Hf3Ti2W (Cmmm)

This crystal was derived from Ti5W (Cmmm) by replacing 60% of the Ti by Hf in an ordered pattern.

How was it computed?
The geometry is from r2SCAN (our DFT code, 500 eV cutoff) under symmetry constraints. Values from the hybrid HSE06 (our DFT code) and PBEsol (our DFT code) follow a separate relaxation.

Computing times, on virtual CPUs of a shared AMD EPYC server
Method | k-points | One run
r2SCAN (our DFT code) | 9×9×13 | 2.1 min on 1 CPU
r2SCAN (VASP) | 9×9×13 | not given
PBEsol (our DFT code) | 9×9×13 | 83 s on 1 CPU
r2SCAN+SOC (our DFT code) | 9×9×13 | 1.9 min on 4 CPUs
r2SCAN-L (VASP) | 9×9×13 | not given
HSE06 (our DFT code) | 7×7×11 | 63 s on 8 CPUs
HISS (our DFT code) | 7×7×11 | 63 s on 8 CPUs
One run is the wall time to compute the 6-atom cell from scratch, at fixed geometry with those k-points, plus any analysis of its bands, orbitals and charges, which differs between methods.

A machine-learned potential finds that this structure, once disturbed, distorts and gains at least 18 meV per atom. HSE06 tends to make a metal's bands too wide and its moments too large, so a GGA is often nearer to measurement. The density of states is a broadened average over interpolated bands, and can be 20% or more from the value at the Fermi level itself.

What does the calculation predict?
Property | Method and value
Formation energy (eV/atom) | r2SCAN gives 0.117, HSE06 gives 0.165, PBEsol gives 0.101
Volume per atom (Å³) | r2SCAN gives 19.53, HSE06 gives 19.75, PBEsol gives 18.81
Density of states within 0.4 eV of E_F (states/eV per atom) | r2SCAN gives 1.33, HSE06 gives 0.89, PBEsol gives 1.53

It has no band gap in r2SCAN, and the states at the Fermi level are mainly Ti d and Hf d. It has none in HSE06 or HISS either.

What is known of its stability?
At 0 K, the machine-learned potential PET-MAD-S 1.6 finds a vibration that is very soft or unstable. In r2SCAN it is unstable against its elements.

Where are the atoms?
data_Hf3Ti2W
_symmetry_space_group_name_H-M 'Cmmm'
_symmetry_Int_Tables_number 65
_cell_length_a 4.768
_cell_length_b 14.805
_cell_length_c 3.32
_cell_angle_alpha 90
_cell_angle_beta 90
_cell_angle_gamma 90
loop_
_atom_site_label
_atom_site_fract_x
_atom_site_fract_y
_atom_site_fract_z
Hf1 0 0 0
Hf2 0 0.3515 0
Ti1 0 0.1817 0.5
W1 0 0.5 0.5